Trigonal Ge4S2SeTe from first principles

Ge4S2SeTe was modelled from Pb4S2SeTe (R3m; itself made from Pb4S3Se by substitution) by replacing Pb by Ge.

Method
The geometry is from PBEsol (our DFT code, 420 eV cutoff) under symmetry constraints. Single-point runs followed with the hybrid HSE06 (our DFT code). Values from the machine-learned potential MACE-MPA-0 follow a separate relaxation.

Computing times, on virtual CPUs of a shared AMD EPYC server
Method | k-points | One run
PBEsol (our DFT code) | 12×12×12 | 2.6 min on 1 CPU
r2SCAN (VASP) | 12×12×12 | not given
HSE06 (our DFT code) | 11×11×11 | 2.6 min on 16 CPUs
MACE-MPA-0 | n/a | under 1 s on 1 CPU
One run is the wall time to compute the 8-atom cell from scratch, at fixed geometry with those k-points, plus any analysis of its bands, orbitals and charges, which differs between methods.

Spin-orbit coupling is left out of the properties listed below, though the crystal holds Te. The formation energy's elemental references include the S8 molecule. A review of the runs doubts the band gap, formation energy and volume per atom, as the cell's symmetry or starting geometry may have kept it from a lower structure.

Properties
Band gap (eV): PBEsol gives 0.00, HSE06 gives 0.24
Formation energy (eV/atom): PBEsol gives −0.205, MACE-MPA-0 gives −0.159
Volume per atom (Å³): PBEsol gives 21.21, MACE-MPA-0 gives 22.44
Highest TO phonon at Γ (cm⁻¹): PBEsol gives 240, MACE-MPA-0 gives 218

It has no band gap in PBEsol.

Stability
The polar vibrations of monochalcogenides of Ge, Sn or Pb are sensitive to the pseudopotential, the basis and, with a narrow gap or none, the k-mesh. Under one functional, two programs can differ on them by tens of cm⁻¹, and even on whether the cell is stable, so a difference between methods needn't come from the functional. At 0 K, PBEsol finds it unstable, with imaginary vibration at the zone centre (down to 99i cm⁻¹).

Structure
data_Ge4S2SeTe
_symmetry_space_group_name_H-M 'R3m'
_symmetry_Int_Tables_number 160
_cell_length_a 3.922
_cell_length_b 3.922
_cell_length_c 38.215
_cell_angle_alpha 90
_cell_angle_beta 90
_cell_angle_gamma 120
loop_
_atom_site_label
_atom_site_fract_x
_atom_site_fract_y
_atom_site_fract_z
S1 0 0 0.2482
S2 0 0 0.5044
Se1 0 0 0.9955
Te1 0 0 0.7519
Ge1 0 0 0.8763
Ge2 0 0 0.1328
Ge3 0 0 0.3708
Ge4 0 0 0.6199